Relaxed structures: SiSn

In SiSn, every Sn atom was replaced by Ga or Ge. Each began in the structure of SiSn, and the atoms and the lattice relaxed within its symmetry.

SiSn (I-4m2), unstable to distortion according to a learned potential, relaxed in LDA (GPAW):
{"group": "I-4m2", "cell": {"a": 5.264, "c": 2.97}, "sites": [["Si", "2a", 0, 0, 0], ["Sn", "2c", 0, 0.5, 0.25]]}

SiGa (I-4m2), unstable to distortion according to a learned potential, relaxed in LDA (GPAW):
{"group": "I-4m2", "cell": {"a": 4.97, "c": 2.653}, "sites": [["Ga", "2c", 0, 0.5, 0.25], ["Si", "2a", 0, 0, 0]]}

SiGe (I-4m2), unstable to distortion according to a learned potential, relaxed in LDA (GPAW):
{"group": "I-4m2", "cell": {"a": 4.912, "c": 2.717}, "sites": [["Ge", "2c", 0, 0.5, 0.25], ["Si", "2a", 0, 0, 0]]}

SiGa (I-4m2), held on the lattice of SiSn, relaxed in LDA (GPAW):
{"group": "I-4m2", "cell": {"a": 5.264, "c": 2.97}, "sites": [["Ga", "2c", 0, 0.5, 0.25], ["Si", "2a", 0, 0, 0]]}
